CsRbSnBr4Cl2 (I-4m2)

This crystal was built from CsRbSnI6 (F-43m; itself made from Cs2SnI6 by substitution) by replacing I by Br, then replacing 33.3% of the Br by Cl in an ordered pattern.

PBE: plane-wave DFT (GPAW), gave the structure
SevenNet-0: machine-learned potential, relaxed for itself
TPSS: meta-GGA DFT (VASP), at the PBE geometry

Computing times, on virtual CPUs of a shared server
Method | k-points | One run
PBE (GPAW) | 4×4×4 | 2.5 min on 2 CPUs
TPSS (VASP) | 4×4×4 | not given
SevenNet-0 | n/a | under 1 s on 1 CPU
One run is the wall time to compute the 9-atom cell from scratch, at fixed geometry with those k-points, plus any analysis of its bands, orbitals and charges, which differs between methods.

The formation energy's elemental references include the Br2 molecule.

data_CsRbSnBr4Cl2
_symmetry_space_group_name_H-M 'I-4m2'
_symmetry_Int_Tables_number 119
_cell_length_a 7.746
_cell_length_b 7.746
_cell_length_c 10.95
_cell_angle_alpha 90
_cell_angle_beta 90
_cell_angle_gamma 90
loop_
_atom_site_label
_atom_site_fract_x
_atom_site_fract_y
_atom_site_fract_z
Rb1 0 0.5 0.25
Sn1 0 0 0
Cl1 0 0 0.2272
Br1 0.2414 0.2414 0
Cs1 0.5 0 0.25

Sn has 4 Br at 2.64 and 2 Cl at 2.49 Å.

At 0 K, local-orbital LDA in the program CP2K finds no imaginary vibration at the zone centre, though SevenNet-0 finds a vibration that is very soft or unstable. Its PBE energy of mixing from CsRbSnBr6 and CsRbSnCl6 in the F-43m structure is +3 meV/atom.

Property | Method and value
Band gap (eV) | PBE gives 1.57, TPSS gives 1.77
Formation energy (eV/atom) | PBE gives −1.413, SevenNet-0 gives −1.444
Volume per atom (Å³) | PBE gives 36.50, SevenNet-0 gives 36.56
Harmonic-mean electron mass (m_e) | PBE gives 0.483

In PBE the gap is direct; the valence edge is mainly Br p; the conduction edge is mainly Sn s and Br p. Local-orbital LDA in the program CP2K disagrees on the volume per atom, giving 30.25 Å³.